Relaxed structures from a DFT study of Si on O's site in YOF (R-3m)

They can include metastable forms and reference structures, such as a clean host or a free molecule. Learned potentials proposed many of the starting structures, and made any amorphous part.

A periodic cell (F22O21SiY22, charge +1, atomic moments summing to 0.7 μB), relaxed in r2SCAN:
66
Lattice="7.5924 -6.5752 0 -7.5924 -2.1917 6.2998 -1.8981 -7.6711 -6.2998" pbc="T T T"
F 0.136 -8.876 -5.71
Y 1.832 -9.8 -4.562
Y 3.603 -12.902 -4.544
O -0.062 -11.084 -3.99
O 3.751 -10.825 -3.969
Si -1.962 -7.944 -4.013
O 1.914 -7.607 -4.009
O -1.851 -9.233 -2.81
O 5.708 -9.86 -2.315
O -5.685 -9.832 -2.293
O 1.819 -9.818 -2.338
O 0.022 -13.183 -2.235
O -3.868 -6.483 -2.216
O 0.049 -6.51 -2.226
Y 0.057 -10.954 -1.753
Y 0.038 -4.358 -1.804
Y -3.887 -10.985 -1.693
Y 3.768 -10.875 -1.712
Y -5.668 -7.661 -1.737
Y 5.687 -7.68 -1.72
Y 1.888 -7.648 -1.719
Y -1.882 -7.417 -1.463
F -1.901 -11.699 -0.868
F -5.638 -12.046 -0.756
F 0.092 -2.291 -0.761
F 1.862 -11.946 -0.684
F -3.643 -8.823 -0.702
F -0.122 -8.792 -0.667
F 3.628 -8.8 -0.74
F 1.99 -5.499 -0.663
F -7.567 -8.767 -0.621
F -1.971 -5.358 -0.619
F -1.999 -1.679 0.461
F -1.941 -14.08 0.633
F -5.571 -7.619 0.612
F 0.007 -4.682 0.567
F -3.827 -10.959 0.695
F 0.006 -10.951 0.696
F 1.856 -7.704 0.696
F -3.788 -4.365 0.745
F 3.734 -4.27 0.689
F -1.884 -7.634 0.8
Y -0.05 -2.649 1.458
Y -1.896 -12.008 1.746
Y 3.817 -8.789 1.74
Y -7.413 -8.61 1.706
Y -5.645 -5.424 1.73
Y -3.764 -8.782 1.76
Y 0.022 -8.799 1.772
Y 1.891 -5.58 1.761
Y -1.917 -5.566 1.859
O 3.814 -6.577 2.248
O -1.885 -9.856 2.285
O 1.912 -9.85 2.314
O -3.799 -6.597 2.328
O -7.541 -6.514 2.255
O 0.012 -6.616 2.366
O -1.864 -3.43 2.408
O -3.778 -8.792 4.007
O -5.65 -5.483 3.995
O 0.002 -8.79 4.057
O -1.876 -5.561 4.118
Y -3.803 -6.616 4.594
Y 0.023 -6.628 4.614
Y -5.676 -3.29 4.581
F -1.952 -7.786 5.754

A periodic cell (F22O21SiY22, charge +1, atomic moments summing to 0.7 μB), relaxed in r2SCAN:
66
Lattice="7.5924 -6.5752 0 -7.5924 -2.1917 6.2998 -1.8981 -7.6711 -6.2998" pbc="T T T"
F -0.115 -8.683 -5.474
Y 3.377 -12.845 -4.851
Y -1.912 -10.023 -4.553
Y 1.797 -9.744 -4.531
O -0.031 -11.003 -3.974
O 3.69 -10.854 -4.022
O 1.932 -7.605 -3.972
Si -2.315 -7.469 -3.79
O -3.44 -6.732 -2.618
O 5.706 -9.895 -2.286
O -5.664 -9.8 -2.311
O 1.853 -9.844 -2.291
O 0.001 -13.177 -2.237
O -1.85 -9.882 -2.183
O 0.091 -6.554 -2.154
Y 3.823 -10.92 -1.771
Y -5.673 -7.686 -1.76
Y 0.022 -10.996 -1.705
Y -3.782 -10.921 -1.682
Y 1.961 -7.661 -1.682
Y 5.715 -7.7 -1.718
Y 0.02 -4.374 -1.706
Y -1.656 -7.748 -1.364
F 2.118 -12.142 -0.847
F 3.728 -8.85 -0.772
F -1.904 -12.001 -0.668
F 1.931 -5.49 -0.65
F -5.727 -11.867 -0.643
F -7.512 -8.76 -0.637
F -3.756 -8.637 -0.642
F -1.99 -5.538 -0.616
F 0.036 -2.222 -0.637
F 0.099 -8.818 -0.525
F 5.506 -7.838 0.522
F 3.556 -4.144 0.536
F -1.908 -14.099 0.617
F 0.102 -11.046 0.663
F -3.783 -10.883 0.703
F 1.932 -7.669 0.737
F -5.662 -7.604 0.689
F -0.05 -4.447 0.683
F -3.813 -4.336 0.725
F -1.854 -7.682 0.882
Y -1.879 -12.053 1.731
Y 3.815 -8.749 1.744
Y -3.754 -8.772 1.774
Y 0.05 -8.778 1.85
Y -7.449 -8.655 1.773
Y -1.932 -5.465 1.805
Y 1.8 -5.498 1.763
Y -5.669 -5.44 1.763
O -1.839 -9.894 2.298
O -3.805 -6.564 2.297
O -7.558 -6.546 2.337
O 3.734 -6.467 2.274
O -1.891 -3.305 2.346
O 1.915 -9.845 2.362
O -0.024 -6.572 2.351
O -3.757 -8.763 4.019
O -5.69 -5.45 4.026
O 0.006 -8.753 4.096
O -1.925 -5.448 4.072
Y -3.832 -6.553 4.517
Y -0.001 -6.55 4.624
Y -5.678 -3.252 4.617
F -1.974 -7.635 5.578

A periodic cell (F22O21SiY22, charge +6), relaxed in r2SCAN:
66
Lattice="7.5924 -6.5752 0 -7.5924 -2.1917 6.2998 -1.8981 -7.6711 -6.2998" pbc="T T T"
F 0.005 -8.735 -5.649
F 2.002 -12.01 -5.523
Y 3.628 -13.325 -4.652
Y 1.786 -9.822 -4.685
Y -1.977 -9.946 -4.555
O 4.785 -11.388 -4.399
F -1.884 -7.658 -4.275
O -0.01 -10.903 -4.093
O 1.861 -7.646 -3.89
Si -1.481 -4.793 -3.476
O -0.719 -6.026 -2.743
O 2.149 -10.024 -2.487
O 5.842 -10.159 -2.42
O -1.949 -9.767 -2.353
O -3.793 -6.569 -2.38
O 0.024 -13.088 -2.343
O -5.775 -9.853 -2.267
Y 0.056 -10.904 -1.893
Y -3.887 -10.943 -1.799
Y 2.203 -7.852 -1.678
Y -5.749 -7.671 -1.748
Y 5.785 -7.602 -1.723
Y -2.015 -7.701 -1.591
Y 3.76 -11.102 -1.487
Y 0.165 -4.343 -1.293
F 0.098 -8.417 -1.211
F -1.902 -12.012 -0.915
F 3.993 -8.903 -0.758
F 1.86 -12.065 -0.653
F -3.832 -8.761 -0.651
F 1.84 -5.659 -0.693
F -0.047 -2.214 -0.653
F -0.157 -15.208 -0.646
F -1.889 -5.499 -0.536
F -0.015 -10.596 0.408
F 1.939 -7.83 0.625
F -3.916 -10.98 0.691
F -1.849 -7.758 0.669
F -5.689 -7.694 0.712
F 5.681 -7.702 0.713
F -3.851 -4.426 0.74
F 0.012 -4.389 0.854
Y -1.859 -11.531 1.176
Y -7.391 -8.881 1.508
Y -5.688 -5.485 1.726
O -0.283 -13.08 1.791
Y 3.749 -8.827 1.762
Y -3.796 -8.688 1.782
Y 0.07 -8.692 1.762
Y -1.932 -5.508 1.796
Y 1.915 -5.501 1.756
O 1.865 -9.945 2.304
O -1.887 -9.792 2.326
O -3.834 -6.576 2.317
O 0.021 -6.557 2.271
O 3.73 -6.643 2.288
O -1.947 -3.315 2.294
O 0.03 -8.75 3.984
O -5.802 -5.595 3.994
O -1.936 -5.494 4.022
O -3.695 -8.757 4.067
Y 0 -6.536 4.456
Y -5.722 -3.32 4.521
Y -3.776 -6.568 4.575
F -3.875 -4.422 5.575
F -1.718 -7.64 5.695

A periodic cell (F22O21SiY22, charge +6), relaxed in HSE06:
66
Lattice="7.5924 -6.5752 0 -7.5924 -2.1917 6.2998 -1.8981 -7.6711 -6.2998" pbc="T T T"
F -0.046 -8.858 -5.686
Y 3.664 -13.05 -4.748
Y 1.813 -9.862 -4.562
Y -1.92 -9.979 -4.508
O 3.681 -10.815 -4.09
F -1.825 -7.825 -4.14
O -0.002 -10.958 -3.947
O 1.905 -7.671 -3.921
O 2.035 -14.114 -3.818
Si -1.693 -5.4 -3.2
O -0.35 -6.176 -2.654
O 5.943 -10.439 -2.639
O -3.008 -6.201 -2.636
O -0.023 -13.128 -2.271
O -5.711 -9.852 -2.264
O 1.865 -9.851 -2.225
O -1.925 -9.818 -2.214
Y -3.852 -11.006 -1.775
Y -0.013 -10.968 -1.738
Y 3.686 -10.848 -1.723
Y -5.864 -7.731 -1.661
Y 2.099 -7.707 -1.682
Y -1.868 -7.789 -1.445
Y 0.178 -4.293 -1.36
F 4.044 -8.796 -0.972
F 2.137 -12.186 -0.831
F -5.738 -12.083 -0.722
F -1.969 -12.113 -0.71
F -7.672 -8.773 -0.716
F 0.094 -8.551 -0.715
F -3.893 -8.295 -0.695
F 1.805 -5.591 -0.744
F -0.16 -2.217 -0.702
F -1.713 -5.531 -0.525
F -3.851 -10.705 0.551
F 3.73 -4.44 0.609
F -3.763 -4.268 0.602
F 0.024 -11.148 0.729
F 2.154 -7.649 0.676
F 5.658 -7.557 0.713
F -1.871 -7.796 0.771
F 0.109 -4.353 0.819
F -5.988 -7.501 0.879
O -1.58 -14.104 1.484
Y -2.139 -11.825 1.47
Y -7.444 -9.031 1.468
Y -5.5 -5.334 1.613
Y -1.862 -5.481 1.738
Y 0.058 -8.769 1.752
Y -3.787 -8.69 1.808
Y 3.874 -8.693 1.797
Y 1.958 -5.495 1.794
O 0.058 -6.595 2.247
O -3.772 -6.51 2.233
O 1.969 -9.822 2.253
O -1.891 -3.29 2.297
O -1.918 -9.889 2.386
O -5.811 -5.522 3.859
O -3.733 -8.652 4.04
O 0.053 -8.745 3.963
O -1.908 -5.482 3.965
Y -0.001 -6.537 4.439
Y -3.806 -6.49 4.496
Y -5.694 -3.311 4.471
Y -1.823 -9.643 4.597
F -1.72 -7.553 5.646

A periodic cell (F22O21SiY22, charge +5, net moment 1 μB), relaxed in HSE06:
66
Lattice="7.5924 -6.5752 0 -7.5924 -2.1917 6.2998 -1.8981 -7.6711 -6.2998" pbc="T T T"
F -0.029 -8.76 -5.675
Y 3.645 -13.038 -4.757
Y 1.821 -9.816 -4.562
Y -1.896 -9.98 -4.539
O 3.648 -10.814 -4.08
F -1.816 -7.859 -4.081
O 0.016 -10.958 -3.995
O 2.011 -14.137 -3.86
O 1.904 -7.638 -3.887
Si -1.785 -5.448 -3.156
O 5.82 -10.494 -2.57
O -3.108 -6.247 -2.598
O -0.449 -6.236 -2.608
O -0.016 -13.13 -2.317
O -5.716 -9.851 -2.276
O -1.88 -9.867 -2.227
O 1.85 -9.834 -2.22
Y -3.826 -10.967 -1.76
Y 0.001 -10.985 -1.757
Y 3.649 -10.856 -1.688
Y -5.836 -7.726 -1.695
Y 2.105 -7.7 -1.67
Y -1.853 -7.819 -1.466
Y 0.202 -4.278 -1.495
F 4.032 -8.79 -0.948
F 2.072 -12.179 -0.817
F -3.85 -8.452 -0.827
F 1.77 -5.61 -0.775
F -1.94 -12.156 -0.676
F -5.664 -12.034 -0.659
F -7.675 -8.694 -0.699
F 0.11 -8.484 -0.716
F -0.147 -2.212 -0.74
F -1.761 -5.579 -0.51
F 0.016 -10.951 0.613
F -3.783 -10.707 0.59
F 3.717 -4.456 0.578
F -3.789 -4.27 0.613
F -5.738 -7.658 0.721
F 2.141 -7.663 0.685
F 5.676 -7.552 0.702
F 0.099 -4.339 0.74
F -1.902 -7.844 0.765
O -1.729 -14.195 1.52
Y -2.059 -11.864 1.518
Y -7.408 -8.881 1.508
Y -1.883 -5.457 1.718
Y -5.591 -5.391 1.707
Y 0.055 -8.781 1.75
Y -3.778 -8.697 1.823
Y 3.859 -8.721 1.79
Y 1.938 -5.491 1.751
O 0.034 -6.583 2.219
O 1.947 -9.843 2.278
O -3.782 -6.51 2.253
O -1.881 -3.27 2.292
O -1.891 -9.916 2.429
O 0.058 -8.718 3.975
O -5.68 -5.447 3.986
O -1.889 -5.443 3.959
O -3.714 -8.644 4.057
Y 0.004 -6.521 4.415
Y -3.756 -6.466 4.516
Y -5.679 -3.275 4.512
Y -1.814 -9.636 4.612
F -1.72 -7.53 5.635

A periodic cell (F22O21SiY22, charge +4), relaxed in HSE06:
66
Lattice="7.5924 -6.5752 0 -7.5924 -2.1917 6.2998 -1.8981 -7.6711 -6.2998" pbc="T T T"
F -0.089 -8.73 -5.565
Y 3.536 -13.009 -4.88
Y 1.816 -9.808 -4.534
O 3.693 -11.006 -4.052
O -0.069 -10.977 -3.929
O 1.822 -7.602 -3.915
Si -1.991 -7.449 -3.435
O -1.918 -8.99 -2.765
O -3.326 -6.804 -2.561
O -0.676 -6.72 -2.637
O 5.693 -9.929 -2.363
O 0.03 -13.184 -2.254
O 1.951 -9.881 -2.29
O -5.678 -9.846 -2.308
O 3.809 -6.637 -2.24
Y 3.866 -10.96 -1.803
Y -5.674 -7.724 -1.819
Y 5.726 -7.715 -1.753
Y -0.023 -4.382 -1.84
Y 0.18 -11.061 -1.718
Y -3.919 -10.998 -1.677
Y 2.013 -7.775 -1.672
F 2.127 -12.167 -0.889
F -1.874 -11.526 -0.893
Y -1.87 -7.687 -0.945
F 1.603 -5.686 -0.921
F -7.53 -8.772 -0.753
F -5.737 -12.006 -0.663
F 3.846 -8.837 -0.716
F -0.025 -2.276 -0.75
F -3.693 -8.823 -0.591
F -0.001 -8.751 -0.617
F -1.925 -5.542 -0.539
F -1.888 -14.049 0.514
F 0.139 -11.013 0.639
F -5.588 -7.666 0.601
F 3.563 -4.387 0.563
F 1.958 -7.694 0.71
F 5.727 -7.674 0.694
F -3.761 -4.368 0.731
F 0.009 -4.44 0.659
F -3.862 -10.977 0.769
F -1.879 -7.707 1.135
Y -7.409 -8.62 1.47
Y -0.005 -2.376 1.527
Y -1.899 -12.05 1.697
Y 3.841 -8.778 1.74
Y -5.629 -5.454 1.751
Y 1.838 -5.513 1.771
Y -3.811 -8.828 1.872
Y 0.089 -8.83 1.854
Y -1.911 -5.447 1.882
O -7.525 -6.591 2.245
O -1.854 -9.936 2.309
O 1.961 -9.871 2.341
O -3.814 -6.596 2.333
O 0.018 -6.582 2.331
O 3.807 -6.509 2.278
O -1.817 -3.293 2.389
O 0.023 -8.792 4.049
O -5.718 -5.495 4.009
O -1.927 -5.474 4.096
Y -3.856 -6.595 4.525
Y 0 -6.61 4.533
Y -5.681 -3.317 4.564
F -1.933 -7.681 5.541

A periodic cell (F22O21SiY22, charge +3, net moment 1 μB), relaxed in HSE06:
66
Lattice="7.5924 -6.5752 0 -7.5924 -2.1917 6.2998 -1.8981 -7.6711 -6.2998" pbc="T T T"
F -0.24 -8.624 -5.433
Y 3.569 -13.043 -4.886
Y -1.894 -10.031 -4.597
Y 1.849 -9.81 -4.535
O 0.021 -10.988 -4.001
O 3.653 -11.008 -4.024
O 1.837 -7.59 -3.954
Si -1.945 -6.158 -3.162
O -1.878 -9.816 -2.356
O -3.349 -6.782 -2.409
O -0.521 -6.754 -2.441
O 0.016 -13.184 -2.32
O -5.657 -9.845 -2.331
O 1.927 -9.821 -2.269
O 5.683 -9.788 -2.288
Y 0.059 -11.029 -1.759
Y -5.681 -7.699 -1.815
Y 5.739 -7.647 -1.763
Y -3.828 -11.001 -1.743
Y 3.838 -10.87 -1.72
Y 1.96 -7.709 -1.696
Y -0.037 -4.294 -1.748
Y -1.889 -8.04 -1.203
F 2.065 -12.131 -0.906
F 1.671 -5.588 -0.876
F -1.895 -11.934 -0.755
F -7.484 -8.777 -0.766
F 3.872 -8.723 -0.65
F 0.006 -2.217 -0.694
F -5.78 -11.954 -0.617
F -3.839 -8.842 -0.6
F 0.078 -8.788 -0.588
F -1.904 -5.523 -0.564
F -1.875 -14.148 0.442
F 3.634 -4.397 0.541
F 0.084 -11.035 0.648
F -5.635 -7.607 0.602
F 1.956 -7.65 0.702
F -3.831 -4.356 0.67
F 0.027 -4.376 0.687
F -3.812 -10.987 0.766
F 5.928 -7.543 0.838
F -1.905 -7.741 0.91
Y -7.401 -8.648 1.456
Y -1.904 -12.108 1.736
Y 3.821 -8.772 1.746
Y 1.857 -5.508 1.727
Y -5.664 -5.448 1.737
Y -3.792 -8.812 1.834
Y 0.059 -8.795 1.821
Y -1.935 -5.485 1.763
O -1.853 -9.908 2.297
O 1.938 -9.847 2.318
O -7.515 -6.605 2.295
O -3.823 -6.594 2.29
O -0.015 -6.568 2.27
O 3.835 -6.51 2.272
O -1.893 -3.317 2.287
O -3.801 -8.798 4.031
O 0.031 -8.746 4.031
O -5.715 -5.452 3.997
O -1.957 -5.472 4.022
Y -3.859 -6.568 4.499
Y -0.017 -6.54 4.498
Y -5.677 -3.281 4.543
F -1.957 -7.666 5.523

A periodic cell (F22O21SiY22, charge +2), relaxed in HSE06:
66
Lattice="7.5924 -6.5752 0 -7.5924 -2.1917 6.2998 -1.8981 -7.6711 -6.2998" pbc="T T T"
F -0.165 -8.669 -5.49
Y 3.598 -13.077 -4.864
Y -1.892 -9.997 -4.601
Y 1.849 -9.822 -4.541
O 3.625 -11.01 -4.066
O 0.011 -10.988 -4.003
O 1.842 -7.603 -3.958
Si -1.935 -6.154 -3.163
O -1.873 -9.848 -2.35
O -0.444 -6.706 -2.368
O 0.025 -13.19 -2.326
O -5.661 -9.854 -2.327
O 1.926 -9.838 -2.282
O 5.679 -9.721 -2.268
O -3.411 -6.73 -2.33
Y 0.072 -11.035 -1.756
Y 3.896 -10.943 -1.765
Y -5.664 -7.7 -1.809
Y -0.099 -4.361 -1.786
Y -3.824 -11.012 -1.741
Y 1.948 -7.72 -1.702
Y 5.726 -7.635 -1.75
Y -1.882 -8.043 -1.261
F 2.037 -12.124 -0.868
F -1.891 -11.959 -0.761
F -7.494 -8.777 -0.76
F 1.696 -5.581 -0.849
F 3.832 -8.721 -0.65
F 0.018 -2.216 -0.688
F -5.763 -11.987 -0.644
F -3.822 -8.865 -0.611
F 0.075 -8.805 -0.595
F -1.895 -5.484 -0.529
F -1.875 -14.152 0.458
F 3.638 -4.417 0.547
F -5.622 -7.643 0.597
F 0.074 -11.022 0.651
F 1.937 -7.653 0.711
F -3.823 -4.354 0.677
F 0.03 -4.368 0.701
F -3.812 -10.993 0.757
F 5.854 -7.59 0.776
F -1.902 -7.736 0.865
Y -7.42 -8.68 1.473
Y 3.814 -8.781 1.736
Y -5.661 -5.453 1.724
Y 1.857 -5.505 1.717
Y -1.908 -12.155 1.774
Y -3.786 -8.818 1.824
Y 0.043 -8.804 1.816
Y -1.929 -5.481 1.764
O -7.482 -6.602 2.249
O -1.861 -9.895 2.292
O 1.929 -9.85 2.315
O -3.812 -6.599 2.284
O -0.017 -6.571 2.273
O 3.838 -6.524 2.273
O -1.888 -3.308 2.292
O -3.811 -8.79 4.026
O 0.031 -8.745 4.03
O -5.721 -5.467 3.984
O -1.951 -5.479 4.019
Y -3.874 -6.57 4.501
Y -0.009 -6.542 4.503
Y -5.688 -3.305 4.543
F -1.95 -7.653 5.536

A periodic cell (F22O21SiY22, charge +1, net moment 1 μB), relaxed in HSE06:
66
Lattice="7.5924 -6.5752 0 -7.5924 -2.1917 6.2998 -1.8981 -7.6711 -6.2998" pbc="T T T"
F -0.173 -8.671 -5.448
Y 3.431 -13.098 -4.877
Y -1.903 -9.965 -4.584
Y 1.854 -9.818 -4.565
O 3.655 -10.953 -4.117
O -0.013 -10.994 -4.006
Si -2.191 -6.23 -3.222
O -3.761 -6.617 -2.487
O 0.004 -13.186 -2.312
O 1.923 -9.856 -2.297
O -5.661 -9.849 -2.324
O -1.857 -9.819 -2.35
O 5.686 -9.795 -2.269
O 0.103 -6.725 -2.284
Y 0.052 -11.022 -1.755
Y 3.837 -10.933 -1.772
Y -5.7 -7.694 -1.795
Y 5.733 -7.678 -1.76
Y -0.085 -4.483 -1.799
Y -3.797 -10.955 -1.733
Y 1.974 -7.692 -1.73
Y -1.717 -7.909 -1.358
F 1.977 -12.101 -0.782
F -1.882 -11.972 -0.772
F -7.487 -8.816 -0.703
F -3.749 -8.74 -0.679
F 1.855 -5.515 -0.709
F 0.013 -2.201 -0.672
F -5.768 -11.955 -0.649
F 0.082 -8.894 -0.588
F 3.869 -8.73 -0.642
F -1.932 -5.577 -0.518
F -1.791 -14.166 0.48
F -5.64 -7.664 0.638
F 3.633 -4.318 0.566
F -3.757 -10.951 0.662
F 0.044 -11.041 0.686
F 1.877 -7.705 0.686
F -3.821 -4.353 0.672
F -0.023 -4.376 0.688
F -1.855 -7.737 0.843
F 5.816 -7.576 0.783
Y 3.785 -8.797 1.739
Y -7.414 -8.709 1.658
Y -5.676 -5.468 1.728
Y 1.799 -5.504 1.707
Y -1.898 -12.165 1.757
Y -3.746 -8.811 1.766
Y 0.035 -8.816 1.81
Y -1.93 -5.474 1.778
O 3.7 -6.577 2.224
O -5.634 -9.853 2.258
O -1.854 -9.919 2.301
O 1.92 -9.869 2.329
O -7.494 -6.589 2.271
O -3.802 -6.585 2.274
O -0.032 -6.576 2.294
O -1.893 -3.293 2.294
O -3.771 -8.77 3.996
O 0.023 -8.753 4.032
O -5.721 -5.486 3.995
O -1.944 -5.454 4.033
Y -3.864 -6.564 4.494
Y -0.007 -6.55 4.538
Y -5.696 -3.306 4.564
F -1.948 -7.65 5.537

A periodic cell (F22O21SiY22), relaxed in HSE06:
66
Lattice="7.5924 -6.5752 0 -7.5924 -2.1917 6.2998 -1.8981 -7.6711 -6.2998" pbc="T T T"
F -0.088 -8.679 -5.509
Y 3.218 -13.086 -4.916
Y 1.824 -9.772 -4.55
Y -1.927 -9.769 -4.498
O 3.635 -10.936 -4.127
O -0.087 -10.942 -3.99
O 1.966 -7.635 -3.972
Si -2.275 -6.732 -3.634
O -3.751 -6.744 -2.583
O -5.648 -9.852 -2.357
O -0.024 -13.144 -2.291
O 1.897 -9.891 -2.301
O 5.695 -9.917 -2.303
O -1.868 -9.8 -2.265
O 0.213 -6.656 -2.065
Y 3.832 -11.041 -1.884
Y 5.735 -7.754 -1.764
Y -5.719 -7.713 -1.787
Y 0.007 -10.993 -1.74
Y -3.783 -10.914 -1.729
Y 2.024 -7.713 -1.687
Y -0.004 -4.465 -1.735
Y -1.651 -7.786 -1.384
F 2.051 -12.141 -0.803
F -7.433 -8.865 -0.751
F -5.707 -11.906 -0.687
F -1.952 -11.934 -0.75
F 3.836 -8.856 -0.716
F 0.059 -8.924 -0.554
F -3.759 -8.695 -0.649
F -2.019 -5.582 -0.628
F 2.002 -5.515 -0.635
F -0.019 -2.193 -0.636
F -1.385 -13.982 0.392
F 5.557 -7.601 0.646
F -0.066 -4.433 0.647
F 3.547 -4.143 0.563
F 0.073 -11.104 0.668
F -3.793 -10.915 0.689
F -5.664 -7.654 0.677
F 1.87 -7.748 0.677
F -3.808 -4.373 0.729
F -1.857 -7.705 0.872
Y -1.872 -12.234 1.739
Y 3.765 -8.805 1.725
Y -5.667 -5.476 1.75
Y 1.726 -5.448 1.731
Y -3.736 -8.816 1.772
Y 0.024 -8.822 1.815
Y -7.443 -8.664 1.777
Y -1.928 -5.436 1.766
O -1.84 -9.965 2.294
O 1.897 -9.881 2.342
O -3.796 -6.588 2.292
O -0.036 -6.583 2.309
O 3.566 -6.593 2.253
O -1.866 -3.24 2.283
O -7.447 -6.559 2.378
O -3.704 -8.775 4.023
O -0.001 -8.767 4.045
O -5.68 -5.473 4.049
O -1.924 -5.424 3.993
Y -3.82 -6.545 4.495
Y -0.006 -6.551 4.556
Y -5.677 -3.289 4.589
F -1.91 -7.542 5.567

A periodic cell (F22O21SiY22, charge -1, net moment 1 μB), relaxed in HSE06:
66
Lattice="7.5924 -6.5752 0 -7.5924 -2.1917 6.2998 -1.8981 -7.6711 -6.2998" pbc="T T T"
Y 3.534 -12.854 -4.499
Y 1.82 -9.762 -4.522
Si -1.906 -7.72 -4.501
O -0.023 -11.009 -4.055
O 3.725 -10.755 -3.911
O 2.042 -7.616 -3.9
O -0.01 -13.121 -2.323
O -1.948 -9.894 -2.34
O -5.709 -9.81 -2.271
O 1.791 -9.834 -2.297
O 5.726 -9.849 -2.257
O -3.913 -6.472 -2.273
O 0.078 -6.507 -2.274
Y -0.046 -10.923 -1.761
Y -1.917 -7.622 -1.796
Y 0.016 -4.366 -1.762
Y -3.813 -10.976 -1.684
Y 3.762 -10.893 -1.693
Y 1.896 -7.659 -1.696
Y 5.718 -7.671 -1.679
Y -5.709 -7.642 -1.746
F 1.836 -11.993 -0.664
F -1.875 -11.922 -0.718
F 3.599 -8.804 -0.723
F -3.745 -8.748 -0.721
F -0.063 -8.725 -0.695
F -1.96 -5.52 -0.72
F 1.948 -5.479 -0.662
F -7.604 -8.512 -0.614
F 0.265 -2.314 -0.609
F -6.97 -10.652 0.425
F -1.982 -1.862 0.432
F -2.221 -13.935 0.552
F -5.529 -7.607 0.638
F -0.073 -4.596 0.632
F -3.807 -10.918 0.688
F 0.005 -10.897 0.7
F -1.885 -7.689 0.729
F 1.854 -7.682 0.714
F -3.798 -4.407 0.694
F 3.709 -4.257 0.669
Y 1.863 -5.531 1.745
Y -5.659 -5.426 1.736
Y -0.139 -2.606 1.744
Y -1.902 -12.034 1.761
Y -3.706 -8.782 1.774
Y 0.021 -8.784 1.773
Y 3.816 -8.781 1.771
Y -7.255 -8.621 1.764
Y -1.927 -5.599 1.796
O 3.755 -6.575 2.246
O -1.856 -9.864 2.328
O 1.922 -9.852 2.309
O -3.796 -6.604 2.322
O 0.006 -6.625 2.336
O -7.556 -6.49 2.259
O -2.027 -3.487 2.429
O -3.735 -8.783 4.033
O -5.661 -5.496 3.968
O 0.029 -8.792 4.071
O -1.856 -5.604 4.055
Y -3.781 -6.609 4.574
Y 0.025 -6.585 4.619
Y -5.655 -3.313 4.591
F -3.702 -4.471 5.478
F -2.025 -7.822 5.75

A periodic cell (F22O21SiY22, charge -2), relaxed in HSE06:
66
Lattice="7.5924 -6.5752 0 -7.5924 -2.1917 6.2998 -1.8981 -7.6711 -6.2998" pbc="T T T"
F 0.074 -9.595 -5.907
Si -1.886 -7.625 -4.626
Y 3.441 -13.069 -4.516
Y -1.792 -10.166 -4.529
Y 1.843 -9.823 -4.548
O 3.745 -10.909 -4.062
O 0.061 -11.135 -3.854
O -5.669 -9.904 -2.329
O -1.864 -9.898 -2.294
O 5.627 -9.855 -2.319
O 1.848 -9.838 -2.323
O -3.929 -6.534 -2.252
O -0.045 -13.22 -2.166
O 0.085 -6.485 -2.243
Y -1.897 -7.646 -1.909
Y 3.76 -10.953 -1.776
Y -3.768 -10.928 -1.787
Y -0.011 -10.971 -1.671
Y -5.71 -7.707 -1.674
Y 1.899 -7.661 -1.734
Y 5.692 -7.677 -1.682
Y -0.007 -4.342 -1.689
F -5.431 -12.062 -0.704
F -2.016 -11.907 -0.716
F 3.655 -8.917 -0.746
F -3.783 -8.77 -0.703
F -0.015 -8.737 -0.678
F -1.932 -5.469 -0.721
F 1.938 -5.48 -0.69
F 1.859 -11.955 -0.636
F -0.294 -2.332 -0.6
F -7.244 -8.988 -0.521
F -1.182 -13.751 0.423
F 4.963 -7.347 0.409
F -0.027 -10.915 0.718
F -1.909 -7.657 0.741
F 1.877 -7.675 0.678
F -5.542 -7.506 0.696
F 0.021 -4.563 0.687
F -3.793 -4.409 0.718
F 3.632 -4.343 0.68
F -3.758 -10.874 0.768
Y 3.803 -8.75 1.737
Y -1.917 -5.52 1.74
Y -1.897 -12.045 1.753
Y -3.728 -8.758 1.77
Y -0.005 -8.762 1.775
Y -7.335 -8.468 1.804
Y 1.841 -5.561 1.825
Y -5.645 -5.38 1.802
O -1.911 -3.313 2.218
O -5.631 -9.82 2.281
O -1.862 -9.836 2.34
O 1.891 -9.815 2.314
O -0.015 -6.626 2.349
O -3.797 -6.552 2.357
O 3.622 -6.617 2.43
O -7.494 -6.364 2.442
O -1.853 -5.453 3.932
O -3.762 -8.749 4.029
O 0.014 -8.771 4.081
O -5.647 -5.403 4.085
Y -3.781 -6.529 4.593
Y -5.667 -3.252 4.628
Y -0.036 -6.566 4.651
F -1.913 -7.363 5.677
